Relaxed structures: KNi2Se2

One point defect at a time was put into KNi2Se2: K vacancy; Ni vacancy. The perfect cell has 25 atoms. Its lattice was held, and the atoms relaxed.

KNi2Se2 (I4/mmm), relaxed in r2SCAN:
{"group": "I4/mmm", "cell": {"a": 3.913, "c": 13.021}, "sites": [["K", "2a", 0, 0, 0], ["Ni", "4d", 0, 0.5, 0.25], ["Se", "4e", 0, 0, 0.3511]]}

A neutral K vacancy in KNi2Se2 (I4/mmm), 25-atom cell, relaxed in r2SCAN:
{"group": "I4/m", "cell": {"a": 8.751, "c": 13.021}, "sites": [["K", "8h", 0.1131, 0.6936, 0.5], ["Ni", "4d", 0, 0.5, 0.25], ["Ni", "16i", 0.0985, 0.198, 0.2508], ["Se", "4e", 0, 0, 0.3547], ["Se", "16i", 0.1007, 0.6997, 0.151]]}

A neutral Ni vacancy in KNi2Se2 (I4/mmm), 25-atom cell, relaxed in r2SCAN:
{"group": "I-4", "cell": {"a": 8.751, "c": 13.021}, "sites": [["K", "2d", 0, 0.5, 0.75], ["K", "8g", 0.1001, 0.1979, 0.2491], ["Ni", "2b", 0, 0, 0.5], ["Ni", "8g", 0.0979, 0.7061, 0.0014], ["Ni", "8g", 0.1003, 0.6966, 0.5042], ["Se", "4f", 0, 0.5, 0.098], ["Se", "8g", 0.1007, 0.2013, 0.8959], ["Se", "8g", 0.1043, 0.1997, 0.597]]}
